Hf3Co2Ti2Si5 (Pmm2)

Hf3Co2Ti2Si5 was built from Hf3Co2Ni2Si5 (Pmm2; itself made from CoSi2 by substitution) by replacing Ni by Pt, then replacing Pt by Ti.

The geometry is from r2SCAN (VASP, 500 eV cutoff) under symmetry constraints. Values from PBEsol (VASP) follow a separate relaxation.

Computing times, on virtual CPUs of a shared Intel Xeon server
Method | k-points | One run
r2SCAN (VASP) | 8×4×6 | 3 min on 12 CPUs
PBEsol (VASP) | 8×4×6 | 3.3 min on 4 CPUs
One run is the wall time to compute the 12-atom cell from scratch, at fixed geometry with those k-points, plus any analysis of its bands, orbitals and charges, which differs between methods.

A machine-learned potential finds that this structure, once disturbed, distorts and gains at least 128 meV per atom. The properties listed below are for a state with no moment on Co. The density of states is a broadened average over interpolated bands, and can be 20% or more from the value at the Fermi level itself.

The crystal is orthorhombic (Pmm2). Its primitive cell in fractional coordinates:
a, b, c = 3.889, 8.09, 6.571 Å; α, β, γ = 90°, 90°, 90°
Si 0 0.7588 0.224
Si 0 0.2412 0.224
Si 0.5 0.5 0.7979
Si 0.5 0 0.7711
Si 0.5 0.5 0.1659
Co 0 0 0.0027
Co 0 0.5 0.0324
Ti 0.5 0.6844 0.4744
Ti 0.5 0.3156 0.4744
Hf 0 0.2523 0.7942
Hf 0 0.7477 0.7942
Hf 0.5 0 0.2448

Formation energy (eV/atom): r2SCAN gives −0.245, PBEsol gives −0.314
Volume per atom (Å³): r2SCAN gives 17.23, PBEsol gives 16.85
Density of states within 0.4 eV of E_F (states/eV per atom): r2SCAN gives 0.62, PBEsol gives 0.73

It has no band gap in r2SCAN. The machine-learned potential SevenNet-0 has no result, as it relaxes the crystal to another structure.